Relaxed structures: PdZnO2

Superlattices of PdZnO2 and PtZnO2 were built with (0001) interfaces. Each has n planes of Pd and then n of Pt, and n was varied. Each stands free: its atoms and lattice relaxed, so the two kinds of layer share one in-plane lattice. The two pure crystals are given unstrained, in the same structure.

PdPtZn2O4 (R-3m), 1 + 1 superlattice, relaxed in PBEsol (VASP):
{"group": "R-3m", "cell": {"a": 2.937, "c": 36.458}, "sites": [["O", "6c", 0, 0, 0.0528], ["O", "6c", 0, 0, 0.4474], ["Pd", "3a", 0, 0, 0], ["Pt", "3b", 0, 0, 0.5], ["Zn", "6c", 0, 0, 0.2509]]}

PdPtZn2O4 (R-3m), 2 + 2 superlattice, relaxed in r2SCAN (VASP):
{"group": "R-3m", "cell": {"a": 2.948, "c": 73.119}, "sites": [["O", "6c", 0, 0, 0.0984], ["O", "6c", 0, 0, 0.1514], ["O", "6c", 0, 0, 0.3484], ["O", "6c", 0, 0, 0.4013], ["Pd", "6c", 0, 0, 0.3748], ["Pt", "6c", 0, 0, 0.1248], ["Zn", "3a", 0, 0, 0], ["Zn", "3b", 0, 0, 0.5], ["Zn", "6c", 0, 0, 0.2506]]}

PdPtZn2O4 (R-3m), 2 + 2 superlattice, relaxed in PBEsol (VASP):
{"group": "R-3m", "cell": {"a": 2.934, "c": 72.988}, "sites": [["O", "6c", 0, 0, 0.0985], ["O", "6c", 0, 0, 0.1513], ["O", "6c", 0, 0, 0.3485], ["O", "6c", 0, 0, 0.4012], ["Pd", "6c", 0, 0, 0.3748], ["Pt", "6c", 0, 0, 0.1248], ["Zn", "3a", 0, 0, 0], ["Zn", "3b", 0, 0, 0.5], ["Zn", "6c", 0, 0, 0.2506]]}

PtZnO2 (R-3m), relaxed in PBEsol (VASP):
{"group": "R-3m", "cell": {"a": 2.919, "c": 18.352}, "sites": [["O", "6c", 0, 0, 0.3949], ["Pt", "3b", 0, 0, 0.5], ["Zn", "3a", 0, 0, 0]]}
